Relaxed structures: MgNiO2

One point defect at a time was put into MgNiO2: O vacancy; Mg vacancy; Ni vacancy. The perfect cell has 28 atoms. Its lattice was held, and the atoms relaxed.

A neutral O vacancy in MgNiO2 (R-3m), 28-atom cell, spin-polarized, relaxed in PBE (VASP):
{"group": "R3", "cell": {"a": 7.968, "c": 14.423}, "sites": [["Mg", "3a", 0, 0, 0.0001], ["Mg", "9b", 0.0542, 0.252, 0.6628], ["Mg", "9b", 0.1388, 0.7093, 0.0005], ["Ni", "3a", 0, 0, 0.5023], ["Ni", "9b", 0.0504, 0.239, 0.1678], ["Ni", "9b", 0.1575, 0.7123, 0.4944], ["O", "3a", 0, 0, 0.2521], ["O", "9b", 0.0468, 0.2407, 0.417], ["O", "9b", 0.0524, 0.236, 0.9157], ["O", "9b", 0.143, 0.7165, 0.7499], ["O", "9b", 0.1539, 0.72, 0.2575]]}

A neutral Mg vacancy in MgNiO2 (R-3m), 28-atom cell, spin-polarized, relaxed in PBE (VASP):
{"group": "R-3", "cell": {"a": 7.968, "c": 14.423}, "sites": [["Mg", "18f", 0.0528, 0.2457, 0.6675], ["Ni", "3b", 0, 0, 0.5], ["Ni", "18f", 0.0502, 0.2342, 0.1638], ["O", "6c", 0, 0, 0.2495], ["O", "18f", 0.0444, 0.237, 0.4152], ["O", "18f", 0.0474, 0.254, 0.9073]]}

A neutral Ni vacancy in MgNiO2 (R-3m), 28-atom cell, spin-polarized, relaxed in PBE (VASP):
{"group": "R-3", "cell": {"a": 7.968, "c": 14.423}, "sites": [["Mg", "3a", 0, 0, 0], ["Mg", "18f", 0.0488, 0.2332, 0.6595], ["Ni", "18f", 0.0494, 0.2424, 0.1673], ["O", "6c", 0, 0, 0.2501], ["O", "18f", 0.0477, 0.2356, 0.9152], ["O", "18f", 0.0504, 0.2596, 0.4144]]}
